Relaxed structures: Ga2AlN2P

In Ga2AlN2P, one P atom in 6 (site 1 of 2) was replaced by As or Sn. All runs used one cell of 36 atoms, in which the atoms and the lattice relaxed.

As substituting for P (site 1 of 2) in Ga2AlN2P (Cm), 1 in 6, relaxed in PBE (VASP):
36
Lattice="-2.2157 0 7.8556 -6.4192 -5.1125 0.0346 6.4192 -5.1125 -0.0346" pbc="T T T"
Ga 3.603 -6.817 0.54
Ga 3.587 -3.418 0.549
Ga -2.832 -5.103 0.584
Al 0.209 -8.522 0.973
Al 0.209 -5.111 0.973
Al 0.214 -1.704 0.978
N 0.208 -6.817 1.981
N -6.213 -5.113 2.029
N 0.206 -3.408 1.994
N -2.652 -8.524 2.51
N -2.652 -5.11 2.51
N -2.646 -1.704 2.511
Ga -1.628 -6.817 2.873
Ga 4.794 -5.111 2.874
Ga -1.625 -3.41 2.908
Ga 1.965 -6.817 3.426
Ga 1.966 -3.403 3.426
Ga -4.453 -5.118 3.46
N 1.912 -5.105 4.619
N -4.549 -6.817 4.659
N -4.507 -3.416 4.654
P -1.316 -3.413 5.129
As -1.339 -6.817 5.157
P -7.735 -5.108 5.164
Ga 0.154 -8.558 5.477
Ga 0.154 -5.076 5.477
Ga 0.093 -1.704 5.46
Al 3.073 -5.11 6.283
Al -3.346 -3.411 6.317
Al -3.427 -6.817 6.351
N -3.348 -8.528 7.383
N -3.348 -5.105 7.383
N -3.329 -1.704 7.371
P -6.328 -6.817 7.793
P 0.085 -5.115 7.767
P -6.335 -3.405 7.802

Sn substituting for P (site 1 of 2) in Ga2AlN2P (Cm), 1 in 6, spin-polarized, relaxed in PBE (VASP):
36
Lattice="-1.9457 0 8.045 -6.7851 -5.0719 -0.2916 6.7851 -5.0719 0.2916" pbc="T T T"
Ga -3.107 -5.036 0.506
Al 0.007 -8.461 0.759
Ga 3.765 -6.762 0.793
Al 0.007 -5.063 0.759
Ga 3.678 -3.417 0.798
Al 0.055 -1.691 0.811
N -6.903 -5.068 1.29
N -0.159 -6.762 1.469
N -0.118 -3.385 1.582
N -2.704 -8.482 2.445
N -2.704 -5.043 2.445
N -2.643 -1.691 2.501
Ga -1.564 -6.762 2.694
Ga -1.529 -3.401 2.812
Ga 5.256 -5.052 3.103
Ga -3.906 -5.116 3.91
Ga 2.84 -6.762 4.179
Ga 2.879 -3.337 4.201
N -4.492 -6.762 4.845
N -4.288 -3.403 4.846
P -7.801 -4.974 4.865
N 2.497 -5.05 5.138
Sn -1.158 -6.762 5.181
P -1.016 -3.479 5.156
Ga 0.372 -1.691 5.766
Ga 0.636 -8.475 5.854
Ga 0.636 -5.05 5.854
Al -3.143 -3.388 6.475
Al -3.384 -6.762 6.577
Al 3.642 -5.065 6.767
N -3.355 -8.493 7.426
N -3.355 -5.032 7.426
N -3.242 -1.691 7.388
P -6.369 -6.762 7.809
P -6.388 -3.357 7.843
P 0.397 -5.096 8.135
